Relaxed structures: Ag5Pt

In Ag5Pt, a fraction x of the Pt atoms was replaced by Au. Every composition used one cell of 12 atoms with 2 of these sites, and the atoms and the lattice relaxed.

Ag5Pt (Pmmm), relaxed in BEEF-vdW (VASP) (doubtful: the k-mesh, or the interpolation on it, may be too coarse):
{"group": "Pmmm", "cell": {"a": 2.927, "b": 4.173, "c": 8.829}, "sites": [["Ag", "1h", 0.5, 0.5, 0.5], ["Ag", "2q", 0, 0, 0.33], ["Ag", "2t", 0.5, 0.5, 0.1619], ["Pt", "1a", 0, 0, 0]]}

Ag5Pt (Pmmm), relaxed in r2SCAN+rVV10 (our DFT code) (doubtful: the k-mesh, or the interpolation on it, may be too coarse):
{"group": "Pmmm", "cell": {"a": 2.848, "b": 4.058, "c": 8.577}, "sites": [["Ag", "1h", 0.5, 0.5, 0.5], ["Ag", "2q", 0, 0, 0.3311], ["Ag", "2t", 0.5, 0.5, 0.1632], ["Pt", "1a", 0, 0, 0]]}

Ag5Pt (Pmmm), relaxed in HSE06 (our DFT code) (doubtful: the k-mesh, or the interpolation on it, may be too coarse):
{"group": "Pmmm", "cell": {"a": 2.887, "b": 4.092, "c": 8.698}, "sites": [["Ag", "1h", 0.5, 0.5, 0.5], ["Ag", "2q", 0, 0, 0.3295], ["Ag", "2t", 0.5, 0.5, 0.1614], ["Pt", "1a", 0, 0, 0]]}

Ag5Pt (Pmmm), relaxed in HSE12s (our DFT code) (doubtful: the k-mesh, or the interpolation on it, may be too coarse):
{"group": "Pmmm", "cell": {"a": 2.889, "b": 4.105, "c": 8.712}, "sites": [["Ag", "1h", 0.5, 0.5, 0.5], ["Ag", "2q", 0, 0, 0.3291], ["Ag", "2t", 0.5, 0.5, 0.161], ["Pt", "1a", 0, 0, 0]]}

Ag5Pt (Pmmm), relaxed in vdW-DF-cx (SIESTA):
{"group": "Pmmm", "cell": {"a": 2.849, "b": 4.078, "c": 8.593}, "sites": [["Ag", "1h", 0.5, 0.5, 0.5], ["Ag", "2q", 0, 0, 0.3307], ["Ag", "2t", 0.5, 0.5, 0.1626], ["Pt", "1a", 0, 0, 0]]}

Ag10PtAu (Fmmm), relaxed in BEEF-vdW (VASP) (doubtful: the k-mesh, or the interpolation on it, may be too coarse):
{"group": "Fmmm", "cell": {"a": 5.869, "b": 8.454, "c": 17.668}, "sites": [["Ag", "8f", 0.25, 0.25, 0.25], ["Ag", "8i", 0, 0, 0.1674], ["Ag", "8i", 0, 0, 0.3355], ["Ag", "16j", 0.25, 0.25, 0.0823], ["Au", "4a", 0, 0, 0], ["Pt", "4b", 0, 0, 0.5]]}

Ag10PtAu (Fmmm), relaxed in r2SCAN+rVV10 (our DFT code) (doubtful: the k-mesh, or the interpolation on it, may be too coarse):
{"group": "Fmmm", "cell": {"a": 5.693, "b": 8.221, "c": 17.167}, "sites": [["Ag", "8f", 0.25, 0.25, 0.25], ["Ag", "8i", 0, 0, 0.1674], ["Ag", "8i", 0, 0, 0.3349], ["Ag", "16j", 0.25, 0.25, 0.0827], ["Au", "4a", 0, 0, 0], ["Pt", "4b", 0, 0, 0.5]]}

Ag10PtAu (Fmmm), relaxed in HSE12s (our DFT code) (doubtful: the k-mesh, or the interpolation on it, may be too coarse):
{"group": "Fmmm", "cell": {"a": 5.774, "b": 8.35, "c": 17.424}, "sites": [["Ag", "8f", 0.25, 0.25, 0.25], ["Ag", "8i", 0, 0, 0.1669], ["Ag", "8i", 0, 0, 0.3358], ["Ag", "16j", 0.25, 0.25, 0.0818], ["Au", "4a", 0, 0, 0], ["Pt", "4b", 0, 0, 0.5]]}

Ag10PtAu (Fmmm), relaxed in vdW-DF-cx (SIESTA):
{"group": "Fmmm", "cell": {"a": 5.725, "b": 8.22, "c": 17.22}, "sites": [["Ag", "8f", 0.25, 0.25, 0.25], ["Ag", "8i", 0, 0, 0.1676], ["Ag", "8i", 0, 0, 0.3352], ["Ag", "16j", 0.25, 0.25, 0.0825], ["Au", "4a", 0, 0, 0], ["Pt", "4b", 0, 0, 0.5]]}

Ag5Au (Pmmm), relaxed in r2SCAN (our DFT code) (doubtful: the k-mesh, or the interpolation on it, may be too coarse):
{"group": "Pmmm", "cell": {"a": 2.897, "b": 4.136, "c": 8.665}, "sites": [["Ag", "1h", 0.5, 0.5, 0.5], ["Ag", "2q", 0, 0, 0.3342], ["Ag", "2t", 0.5, 0.5, 0.1674], ["Au", "1a", 0, 0, 0]]}

Ag5Au (Pmmm), relaxed in PBEsol (our DFT code) (doubtful: the k-mesh, or the interpolation on it, may be too coarse):
{"group": "Pmmm", "cell": {"a": 2.864, "b": 4.081, "c": 8.565}, "sites": [["Ag", "1h", 0.5, 0.5, 0.5], ["Ag", "2q", 0, 0, 0.334], ["Ag", "2t", 0.5, 0.5, 0.1674], ["Au", "1a", 0, 0, 0]]}

Ag5Au (Pmmm), relaxed in BEEF-vdW (VASP) (doubtful: the k-mesh, or the interpolation on it, may be too coarse):
{"group": "Pmmm", "cell": {"a": 2.971, "b": 4.225, "c": 8.873}, "sites": [["Ag", "1h", 0.5, 0.5, 0.5], ["Ag", "2q", 0, 0, 0.3339], ["Ag", "2t", 0.5, 0.5, 0.1669], ["Au", "1a", 0, 0, 0]]}

Ag5Au (Pmmm), relaxed in r2SCAN+rVV10 (our DFT code) (doubtful: the k-mesh, or the interpolation on it, may be too coarse):
{"group": "Pmmm", "cell": {"a": 2.877, "b": 4.109, "c": 8.606}, "sites": [["Ag", "1h", 0.5, 0.5, 0.5], ["Ag", "2q", 0, 0, 0.3342], ["Ag", "2t", 0.5, 0.5, 0.1675], ["Au", "1a", 0, 0, 0]]}
